Relaxed structures: Hf3PtCu2Zn3

One point defect at a time was put into Hf3PtCu2Zn3: Pt-on-Zn antisite; Cu-on-Hf antisite; C interstitial. The perfect cell has 27 atoms. Its lattice was held, and the atoms relaxed.

Hf3PtCu2Zn3 (P31m), relaxed in r2SCAN:
{"group": "P31m", "cell": {"a": 6.842, "c": 3.595}, "sites": [["Cu", "2b", "1/3", "2/3", 0.4999], ["Hf", "3c", 0, 0.5965, 0.0001], ["Pt", "1a", 0, 0, 0], ["Zn", "3c", 0, 0.2714, 0.5]]}

Hf3PtCu2Zn3 (started in P31m), relaxed in PBEsol:
{"group": "P-62m", "cell": {"a": 6.828, "c": 3.548}, "sites": [["Cu", "2c", "1/3", "2/3", 0], ["Hf", "3g", 0, 0.5975, 0.5], ["Pt", "1b", 0, 0, 0.5], ["Zn", "3f", 0, 0.2728, 0]]}

A neutral Pt-on-Zn antisite in Hf3PtCu2Zn3 (P31m), 27-atom cell, relaxed in r2SCAN:
27
Lattice="3.421 5.9253 -3.595 3.421 -5.9253 -3.595 -6.842 0 -3.595" pbc="T T T"
Pt 0.135 0 -10.677
Hf -1.426 -2.402 -7.209
Pt -0.036 0 -7.209
Hf 2.756 0 -7.211
Hf -1.426 2.402 -7.209
Cu 3.441 -1.995 -5.468
Cu 3.441 1.995 -5.468
Cu -3.435 -1.946 -5.404
Zn 0.946 -1.617 -5.447
Zn -1.858 0 -5.419
Zn 4.984 0 -5.428
Zn 0.946 1.617 -5.447
Cu -3.435 1.946 -5.404
Zn -2.514 -4.247 -5.32
Cu -0.084 -3.856 -5.305
Cu -0.084 3.856 -5.305
Zn -2.514 4.247 -5.32
Pt 0.098 0 -3.684
Hf 2.07 -3.576 -3.646
Hf 2.813 0 -3.649
Hf 2.07 3.576 -3.646
Hf -1.411 -2.273 -3.511
Hf -4.006 0 -3.538
Hf -1.411 2.273 -3.511
Zn 0.933 -1.56 -1.814
Pt -1.923 0 -1.751
Zn 0.933 1.56 -1.814

A neutral Pt-on-Zn antisite in Hf3PtCu2Zn3 (P31m), 27-atom cell, relaxed in PBEsol:
27
Lattice="3.4139 5.913 -3.5477 3.4139 -5.913 -3.5477 -6.8277 0 -3.5477" pbc="T T T"
Pt 0.124 0 -10.516
Hf -1.416 -2.391 -7.115
Pt -0.035 0 -7.119
Hf 2.74 0 -7.118
Hf -1.416 2.391 -7.115
Cu 3.429 -1.995 -5.385
Zn 0.949 -1.629 -5.384
Zn -1.867 0 -5.354
Zn 0.949 1.629 -5.384
Cu 3.429 1.995 -5.385
Cu -3.431 -1.942 -5.335
Zn 4.952 0 -5.35
Cu -3.431 1.942 -5.335
Zn -2.496 -4.227 -5.246
Cu -0.073 -3.86 -5.245
Cu -0.073 3.86 -5.245
Zn -2.496 4.227 -5.246
Hf 2.062 -3.573 -3.588
Pt 0.093 0 -3.649
Hf 2.792 0 -3.599
Hf 2.062 3.573 -3.588
Hf -1.4 -2.263 -3.475
Hf -4.008 0 -3.491
Hf -1.4 2.263 -3.475
Zn 0.929 -1.554 -1.783
Zn 0.929 1.554 -1.783
Pt -1.899 0 -1.728

A neutral Cu-on-Hf antisite in Hf3PtCu2Zn3 (P31m), 27-atom cell, relaxed in r2SCAN:
27
Lattice="3.421 5.9253 -3.595 3.421 -5.9253 -3.595 -6.842 0 -3.595" pbc="T T T"
Hf 2.74 0 -7.176
Hf -1.437 -2.397 -7.133
Pt -0.041 0 -7.067
Hf -1.437 2.397 -7.133
Cu -0.022 -4.013 -5.435
Cu 3.451 -1.97 -5.416
Zn 0.955 -1.669 -5.406
Zn 5.057 0 -5.398
Zn 0.955 1.669 -5.406
Cu 3.451 1.97 -5.416
Cu -0.022 4.013 -5.435
Zn -2.529 -4.37 -5.332
Cu -3.457 -1.976 -5.342
Zn -1.969 0 -5.275
Cu -3.457 1.976 -5.342
Zn -2.529 4.37 -5.332
Pt 0.048 0 -3.66
Hf 2.049 -3.572 -3.631
Hf -1.353 -2.378 -3.622
Pt -6.755 0 -3.626
Cu -4.07 0 -3.612
Hf 2.807 0 -3.619
Hf -1.353 2.378 -3.622
Hf 2.049 3.572 -3.631
Zn -1.862 0 -1.876
Zn 0.947 -1.6 -1.841
Zn 0.947 1.6 -1.841

A neutral Cu-on-Hf antisite in Hf3PtCu2Zn3 (P31m), 27-atom cell, relaxed in PBEsol:
27
Lattice="3.4139 5.913 -3.5477 3.4139 -5.913 -3.5477 -6.8277 0 -3.5477" pbc="T T T"
Hf 2.729 0 -7.082
Hf -1.432 -2.393 -7.037
Hf -1.432 2.393 -7.037
Pt -0.049 0 -6.947
Cu -0.022 -4.007 -5.367
Cu -0.022 4.007 -5.367
Zn -2.521 -4.369 -5.258
Cu -3.45 -1.979 -5.27
Cu 3.447 -1.967 -5.343
Zn 0.966 -1.683 -5.332
Zn 5.045 0 -5.322
Zn 0.966 1.683 -5.332
Cu -3.45 1.979 -5.27
Cu 3.447 1.967 -5.343
Zn -2.521 4.369 -5.258
Zn -1.988 0 -5.191
Hf 2.05 -3.577 -3.583
Hf -1.343 -2.366 -3.579
Pt -6.751 0 -3.593
Cu -4.088 0 -3.562
Pt 0.049 0 -3.625
Hf 2.795 0 -3.567
Hf -1.343 2.366 -3.579
Hf 2.05 3.577 -3.583
Zn -1.87 0 -1.864
Zn 0.954 -1.603 -1.826
Zn 0.954 1.603 -1.826

A neutral C interstitial in Hf3PtCu2Zn3 (P31m), 27-atom cell, relaxed in r2SCAN:
{"group": "R3", "cell": {"a": 11.851, "c": 10.785}, "sites": [["C", "3a", 0, 0, 0.6653], ["Cu", "3a", 0, 0, 0.1619], ["Cu", "3a", 0, 0, 0.4833], ["Cu", "3a", 0, 0, 0.8475], ["Cu", "9b", 0.0002, 0.6659, 0.1649], ["Hf", "9b", 0.0644, 0.8642, 0.3269], ["Hf", "9b", 0.0648, 0.8633, 0.001], ["Hf", "9b", 0.0665, 0.8642, 0.6661], ["Pt", "9b", 0.0001, 0.3362, 0.9982], ["Zn", "9b", 0.1793, 0.4223, 0.5011], ["Zn", "9b", 0.1796, 0.4229, 0.8309], ["Zn", "9b", 0.181, 0.4234, 0.1623]]}

A neutral C interstitial in Hf3PtCu2Zn3 (P31m), 27-atom cell, relaxed in PBEsol:
{"group": "R3", "cell": {"a": 11.826, "c": 10.643}, "sites": [["C", "3a", 0, 0, 0.9972], ["Cu", "3a", 0, 0, 0.1802], ["Cu", "3a", 0, 0, 0.4921], ["Cu", "3a", 0, 0, 0.8143], ["Cu", "9b", 0.0002, 0.6659, 0.4961], ["Hf", "9b", 0.0652, 0.8648, 0.6579], ["Hf", "9b", 0.0659, 0.8632, 0.3324], ["Hf", "9b", 0.0671, 0.8644, 0.9972], ["Pt", "9b", 0.0002, 0.3361, 0.3295], ["Zn", "9b", 0.1806, 0.4232, 0.8322], ["Zn", "9b", 0.1806, 0.4234, 0.162], ["Zn", "9b", 0.1822, 0.4246, 0.494]]}
